Orthorhombic YCrB4 from first principles

YCrB4 was built from ScCrB4 (Cmmm; itself a constructed crystal) by replacing Sc by Y.

Method
The geometry is from r2SCAN (VASP, 520 eV cutoff) under symmetry constraints. Single-point runs followed with RPA@r2SCAN (VASP). Values from PBEsol (VASP) follow a separate relaxation.

Computing times, on virtual CPUs of a shared Intel Xeon server
Method | k-points | One run
r2SCAN (VASP) | 5×5×9 | not given
r2SCAN (GPAW) | 5×5×9 | 1.7 min on 6 CPUs
PBEsol (VASP) | 5×5×9 | not given
revTPSS (VASP) | 5×5×9 | not given
OFR2 (VASP) | 5×5×9 | not given
RPA@r2SCAN (VASP) | n/a | not given
One run is the wall time to compute the 12-atom cell from scratch, at fixed geometry with those k-points, plus any analysis of its bands, orbitals and charges, which differs between methods. The RPA's time for a cell covers about twenty starts of its program, on the primitive cell and several k-meshes, which count as one run.

The properties listed below are for a state with no moment on Cr. The RPA's numerical error is about 5 meV per atom in a crystal with a clear gap and 15 in one without, or at times three times that, so it doesn't resolve smaller differences. Its formation energies count from magnetic elements whose own energies can be 0.1 to 0.2 eV per atom off. The density of states is a broadened average over interpolated bands, and can be 20% or more from the value at the Fermi level itself.

Structure
data_YCrB4
_symmetry_space_group_name_H-M 'Cmmm'
_symmetry_Int_Tables_number 65
_cell_length_a 7.245
_cell_length_b 9.346
_cell_length_c 3.448
_cell_angle_alpha 90
_cell_angle_beta 90
_cell_angle_gamma 90
loop_
_atom_site_label
_atom_site_fract_x
_atom_site_fract_y
_atom_site_fract_z
B1 0.1301 0 0.5
B2 0 0.4088 0.5
B3 0.2765 0.1558 0.5
Y1 0 0.1986 0
Cr1 0.3421 0 0

Stability
At 0 K, the machine-learned potential PET-OMat-S finds no imaginary vibration in a supercell of 24 atoms.

Properties
Method | Formation energy (eV/atom) | Volume per atom (Å³) | Density of states within 0.4 eV of E_F (states/eV per atom)
r2SCAN | −0.653 | 9.73 | 0.19
PBEsol | −0.705 | 9.51 | 0.23
RPA@r2SCAN | −0.709 | n/a | n/a

It has no band gap in r2SCAN, and the states at the Fermi level are mainly Cr d.

Experiment
A sample of this composition has been made, with a cell that fits Pbam (Tokuda et al., 2023).